Relaxed structures: Y3RhAgPdGa3

A uniaxial stress strained Y3RhAgPdGa3 along [11-20]. Positive strain is tensile. The atoms and the rest of the lattice relaxed, so that the only stress is the imposed one.

Y3RhAgPdGa3 (P-6), relaxed in r2SCAN+D3(BJ):
{"group": "P-6", "cell": {"a": 7.319, "c": 3.781}, "sites": [["Ag", "1f", "2/3", "1/3", 0.5], ["Ga", "3k", 0.002, 0.2478, 0.5], ["Pd", "1d", "1/3", "2/3", 0.5], ["Rh", "1a", 0, 0, 0], ["Y", "3j", 0.0093, 0.602, 0]]}

Y3RhAgPdGa3 (P-6), -1.5% uniaxial strain along [11-20], relaxed in r2SCAN:
{"group": "Pm", "cell": {"a": 7.241, "b": 3.847, "c": 7.342, "beta": 119.54}, "sites": [["Ag", "1b", 0.3348, 0.5, 0.6674], ["Ga", "1b", 0.2445, 0.5, 0.0034], ["Ga", "1b", 0.7581, 0.5, 0.7532], ["Ga", "1b", 0.9978, 0.5, 0.2436], ["Pd", "1b", 0.6672, 0.5, 0.3334], ["Rh", "1a", 0.9984, 0, 0.9995], ["Y", "1a", 0.4083, 0, 0.3995], ["Y", "1a", 0.5995, 0, 0.0091], ["Y", "1a", 0.9914, 0, 0.5907]]}

Y3RhAgPdGa3 (P-6), -1.5% uniaxial strain along [11-20], relaxed in PBEsol:
{"group": "Pm", "cell": {"a": 7.173, "b": 3.82, "c": 7.266, "beta": 119.58}, "sites": [["Ag", "1b", 0.3345, 0.5, 0.6673], ["Ga", "1b", 0.2465, 0.5, 0.0031], ["Ga", "1b", 0.7562, 0.5, 0.7519], ["Ga", "1b", 0.9979, 0.5, 0.2452], ["Pd", "1b", 0.667, 0.5, 0.3334], ["Rh", "1a", 0.9989, 0, 0.9997], ["Y", "1a", 0.4091, 0, 0.3999], ["Y", "1a", 0.5991, 0, 0.0094], ["Y", "1a", 0.991, 0, 0.5901]]}

Y3RhAgPdGa3 (P-6), -1.5% uniaxial strain along [11-20], relaxed in r2SCAN+D3(BJ):
{"group": "Pm", "cell": {"a": 7.21, "b": 3.82, "c": 7.303, "beta": 119.58}, "sites": [["Ag", "1b", 0.3346, 0.5, 0.6673], ["Ga", "1b", 0.2453, 0.5, 0.0028], ["Ga", "1b", 0.7568, 0.5, 0.7527], ["Ga", "1b", 0.9982, 0.5, 0.2446], ["Pd", "1b", 0.6672, 0.5, 0.3335], ["Rh", "1a", 0.9987, 0, 0.9996], ["Y", "1a", 0.4081, 0, 0.3993], ["Y", "1a", 0.5998, 0, 0.0091], ["Y", "1a", 0.9914, 0, 0.5911]]}

Y3RhAgPdGa3 (P-6), -1.5% uniaxial strain along [11-20], relaxed in HSE06:
{"group": "Pm", "cell": {"a": 7.299, "b": 3.82, "c": 7.383, "beta": 119.62}, "sites": [["Ag", "1b", 0.3344, 0.5, 0.6674], ["Ga", "1b", 0.2447, 0.5, 0.0026], ["Ga", "1b", 0.7571, 0.5, 0.753], ["Ga", "1b", 0.9987, 0.5, 0.2448], ["Pd", "1b", 0.6669, 0.5, 0.3333], ["Rh", "1a", 0.998, 0, 0.9996], ["Y", "1a", 0.4077, 0, 0.3979], ["Y", "1a", 0.6019, 0, 0.01], ["Y", "1a", 0.9904, 0, 0.5914]]}

Y3RhAgPdGa3 (P-6), -0.75% uniaxial strain along [11-20], relaxed in r2SCAN:
{"group": "Pm", "cell": {"a": 7.296, "b": 3.829, "c": 7.347, "beta": 119.77}, "sites": [["Ag", "1b", 0.3341, 0.5, 0.6671], ["Ga", "1b", 0.2457, 0.5, 0.003], ["Ga", "1b", 0.7568, 0.5, 0.7531], ["Ga", "1b", 0.9976, 0.5, 0.2441], ["Pd", "1b", 0.667, 0.5, 0.3333], ["Rh", "1a", 0.9991, 0, 0.9998], ["Y", "1a", 0.4081, 0, 0.399], ["Y", "1a", 0.6005, 0, 0.0091], ["Y", "1a", 0.9911, 0, 0.5915]]}

Y3RhAgPdGa3 (P-6), -0.75% uniaxial strain along [11-20], relaxed in PBEsol:
{"group": "Pm", "cell": {"a": 7.228, "b": 3.8, "c": 7.275, "beta": 119.79}, "sites": [["Ag", "1b", 0.3339, 0.5, 0.667], ["Ga", "1b", 0.2475, 0.5, 0.0027], ["Ga", "1b", 0.7549, 0.5, 0.7516], ["Ga", "1b", 0.9978, 0.5, 0.2458], ["Pd", "1b", 0.6669, 0.5, 0.3333], ["Rh", "1a", 0.9994, 0, 0.9999], ["Y", "1a", 0.4087, 0, 0.3995], ["Y", "1a", 0.6001, 0, 0.0094], ["Y", "1a", 0.9908, 0, 0.5909]]}

Y3RhAgPdGa3 (P-6), -0.75% uniaxial strain along [11-20], relaxed in r2SCAN+D3(BJ):
{"group": "Pm", "cell": {"a": 7.265, "b": 3.8, "c": 7.312, "beta": 119.79}, "sites": [["Ag", "1b", 0.333, 0.5, 0.667], ["Ga", "1b", 0.2472, 0.5, 0.2453], ["Ga", "1b", 0.7558, 0.5, 0.0024], ["Ga", "1b", 0.997, 0.5, 0.7524], ["Pd", "1b", 0.6664, 0.5, 0.3334], ["Rh", "1a", 0.0005, 0, 0.9998], ["Y", "1a", 0.4083, 0, 0.0092], ["Y", "1a", 0.6008, 0, 0.5919], ["Y", "1a", 0.9909, 0, 0.3987]]}

Y3RhAgPdGa3 (P-6), -0.75% uniaxial strain along [11-20], relaxed in HSE06:
{"group": "Pm", "cell": {"a": 7.355, "b": 3.798, "c": 7.391, "beta": 119.84}, "sites": [["Ag", "1b", 0.3332, 0.5, 0.667], ["Ga", "1b", 0.2471, 0.5, 0.246], ["Ga", "1b", 0.7552, 0.5, 0.0016], ["Ga", "1b", 0.9977, 0.5, 0.7525], ["Pd", "1b", 0.6665, 0.5, 0.3333], ["Rh", "1a", 0.0007, 0, 0.9998], ["Y", "1a", 0.407, 0, 0.0105], ["Y", "1a", 0.603, 0, 0.5927], ["Y", "1a", 0.9896, 0, 0.3965]]}

Y3RhAgPdGa3 (P-6), +0.75% uniaxial strain along [11-20], relaxed in r2SCAN:
{"group": "Pm", "cell": {"a": 7.36, "b": 3.793, "c": 7.36, "beta": 119.59}, "sites": [["Ag", "1b", 0.6664, 0.5, 0.3326], ["Ga", "1b", 0.0013, 0.5, 0.7541], ["Ga", "1b", 0.2465, 0.5, 0.2484], ["Ga", "1b", 0.7524, 0.5, 0.9975], ["Pd", "1b", 0.333, 0.5, 0.6664], ["Rh", "1a", 0.0007, 0, 0.0008], ["Y", "1a", 0.0095, 0, 0.4072], ["Y", "1a", 0.3971, 0, 0.9903], ["Y", "1a", 0.5933, 0, 0.6027]]}

Y3RhAgPdGa3 (P-6), +0.75% uniaxial strain along [11-20], relaxed in PBEsol:
{"group": "Pm", "cell": {"a": 7.29, "b": 3.763, "c": 7.29, "beta": 119.57}, "sites": [["Ag", "1b", 0.6664, 0.5, 0.3326], ["Ga", "1b", 0.0013, 0.5, 0.7527], ["Ga", "1b", 0.2478, 0.5, 0.2497], ["Ga", "1b", 0.7509, 0.5, 0.9976], ["Pd", "1b", 0.333, 0.5, 0.6664], ["Rh", "1a", 0.0006, 0, 0.0008], ["Y", "1a", 0.0097, 0, 0.4079], ["Y", "1a", 0.3978, 0, 0.9902], ["Y", "1a", 0.5926, 0, 0.6021]]}

Y3RhAgPdGa3 (P-6), +0.75% uniaxial strain along [11-20], relaxed in r2SCAN+D3(BJ):
{"group": "Pm", "cell": {"a": 7.326, "b": 3.763, "c": 7.326, "beta": 119.56}, "sites": [["Ag", "1b", 0.6663, 0.5, 0.3326], ["Ga", "1b", 0.0009, 0.5, 0.7529], ["Ga", "1b", 0.2477, 0.5, 0.2492], ["Ga", "1b", 0.7515, 0.5, 0.9979], ["Pd", "1b", 0.333, 0.5, 0.6663], ["Rh", "1a", 0.0006, 0, 0.0008], ["Y", "1a", 0.0096, 0, 0.4069], ["Y", "1a", 0.3967, 0, 0.9902], ["Y", "1a", 0.5937, 0, 0.6032]]}

Y3RhAgPdGa3 (P-6), +0.75% uniaxial strain along [11-20], relaxed in HSE06:
{"group": "Pm", "cell": {"a": 7.414, "b": 3.752, "c": 7.415, "beta": 119.54}, "sites": [["Ag", "1b", 0.6665, 0.5, 0.3325], ["Ga", "1b", 0.2501, 0.5, 0.2501], ["Ga", "1b", 0.751, 0.5, 0.9993], ["Ga", "1b", 0.999, 0.5, 0.7506], ["Pd", "1b", 0.3328, 0.5, 0.6664], ["Rh", "1a", 0.0011, 0, 0.0013], ["Y", "1a", 0.0117, 0, 0.4051], ["Y", "1a", 0.3927, 0, 0.988], ["Y", "1a", 0.5951, 0, 0.6068]]}

Y3RhAgPdGa3 (P-6), +1.5% uniaxial strain along [11-20], relaxed in r2SCAN:
{"group": "Pm", "cell": {"a": 7.368, "b": 3.774, "c": 7.369, "beta": 119.17}, "sites": [["Ag", "1b", 0.666, 0.5, 0.3318], ["Ga", "1b", 0.0001, 0.5, 0.7528], ["Ga", "1b", 0.2485, 0.5, 0.2499], ["Ga", "1b", 0.7518, 0.5, 0.9975], ["Pd", "1b", 0.3325, 0.5, 0.666], ["Rh", "1a", 0.0013, 0, 0.0017], ["Y", "1a", 0.0099, 0, 0.4067], ["Y", "1a", 0.3956, 0, 0.9897], ["Y", "1a", 0.5943, 0, 0.604]]}

Y3RhAgPdGa3 (P-6), +1.5% uniaxial strain along [11-20], relaxed in PBEsol:
{"group": "Pm", "cell": {"a": 7.297, "b": 3.745, "c": 7.298, "beta": 119.14}, "sites": [["Ag", "1b", 0.6661, 0.5, 0.3319], ["Ga", "1b", 0.0002, 0.5, 0.7517], ["Ga", "1b", 0.2493, 0.5, 0.2508], ["Ga", "1b", 0.7505, 0.5, 0.9974], ["Pd", "1b", 0.3326, 0.5, 0.6662], ["Rh", "1a", 0.0012, 0, 0.0015], ["Y", "1a", 0.0099, 0, 0.4075], ["Y", "1a", 0.3965, 0, 0.9898], ["Y", "1a", 0.5936, 0, 0.6033]]}

Y3RhAgPdGa3 (P-6), +1.5% uniaxial strain along [11-20], relaxed in r2SCAN+D3(BJ):
{"group": "Pm", "cell": {"a": 7.334, "b": 3.744, "c": 7.334, "beta": 119.14}, "sites": [["Ag", "1b", 0.6659, 0.5, 0.3318], ["Ga", "1b", 0.2495, 0.5, 0.2506], ["Ga", "1b", 0.7509, 0.5, 0.9978], ["Ga", "1b", 0.9999, 0.5, 0.7518], ["Pd", "1b", 0.3325, 0.5, 0.666], ["Rh", "1a", 0.0012, 0, 0.0016], ["Y", "1a", 0.0098, 0, 0.4063], ["Y", "1a", 0.3954, 0, 0.9897], ["Y", "1a", 0.5948, 0, 0.6045]]}

Y3RhAgPdGa3 (P-6), +1.5% uniaxial strain along [11-20], relaxed in HSE06:
{"group": "Pm", "cell": {"a": 7.418, "b": 3.737, "c": 7.418, "beta": 119.07}, "sites": [["Ag", "1b", 0.6662, 0.5, 0.3316], ["Ga", "1b", 0.2518, 0.5, 0.2514], ["Ga", "1b", 0.7507, 0.5, 0.9989], ["Ga", "1b", 0.9978, 0.5, 0.7497], ["Pd", "1b", 0.3323, 0.5, 0.6661], ["Rh", "1a", 0.002, 0, 0.0025], ["Y", "1a", 0.0121, 0, 0.4048], ["Y", "1a", 0.3912, 0, 0.9873], ["Y", "1a", 0.5959, 0, 0.6078]]}

Y3RhAgPdGa3 (P-6), +1.5% uniaxial strain along [11-20], other dimensions held, relaxed in r2SCAN:
{"group": "Pm", "cell": {"a": 7.379, "b": 3.813, "c": 7.379, "beta": 119.26}, "sites": [["Ag", "1b", 0.668, 0.5, 0.334], ["Ga", "1b", 0.0033, 0.5, 0.2467], ["Ga", "1b", 0.2448, 0.5, 0.9989], ["Ga", "1b", 0.7518, 0.5, 0.7541], ["Pd", "1b", 0.3339, 0.5, 0.6673], ["Rh", "1a", 0.9984, 0, 0.9988], ["Y", "1a", 0.0101, 0, 0.6032], ["Y", "1a", 0.3972, 0, 0.4067], ["Y", "1a", 0.5924, 0, 0.9903]]}

Y3RhAgPdGa3 (P-6), +1.5% uniaxial strain along [11-20], other dimensions held, relaxed in PBEsol:
{"group": "Pm", "cell": {"a": 7.31, "b": 3.781, "c": 7.31, "beta": 119.26}, "sites": [["Ag", "1b", 0.6679, 0.5, 0.3338], ["Ga", "1b", 0.003, 0.5, 0.2484], ["Ga", "1b", 0.2466, 0.5, 0.999], ["Ga", "1b", 0.7505, 0.5, 0.7525], ["Pd", "1b", 0.3338, 0.5, 0.6672], ["Rh", "1a", 0.9986, 0, 0.9989], ["Y", "1a", 0.0102, 0, 0.6027], ["Y", "1a", 0.3976, 0, 0.4073], ["Y", "1a", 0.5918, 0, 0.9901]]}

Y3RhAgPdGa3 (P-6), +1.5% uniaxial strain along [11-20], other dimensions held, relaxed in r2SCAN+D3(BJ):
{"group": "Pm", "cell": {"a": 7.347, "b": 3.781, "c": 7.347, "beta": 119.26}, "sites": [["Ag", "1b", 0.668, 0.5, 0.334], ["Ga", "1b", 0.0026, 0.5, 0.2477], ["Ga", "1b", 0.2463, 0.5, 0.9993], ["Ga", "1b", 0.751, 0.5, 0.7527], ["Pd", "1b", 0.3339, 0.5, 0.6673], ["Rh", "1a", 0.9987, 0, 0.999], ["Y", "1a", 0.0102, 0, 0.6037], ["Y", "1a", 0.3965, 0, 0.4061], ["Y", "1a", 0.5929, 0, 0.9902]]}

Y3RhAgPdGa3 (P-6), +1.5% uniaxial strain along [11-20], other dimensions held, relaxed in HSE06:
{"group": "Pm", "cell": {"a": 7.438, "b": 3.768, "c": 7.438, "beta": 119.26}, "sites": [["Ag", "1b", 0.668, 0.5, 0.3337], ["Ga", "1b", 0.0011, 0.5, 0.2481], ["Ga", "1b", 0.2488, 0.5, 0.0015], ["Ga", "1b", 0.7501, 0.5, 0.75], ["Pd", "1b", 0.3338, 0.5, 0.6675], ["Rh", "1a", 0.9979, 0, 0.9983], ["Y", "1a", 0.0125, 0, 0.608], ["Y", "1a", 0.393, 0, 0.405], ["Y", "1a", 0.5947, 0, 0.9878]]}
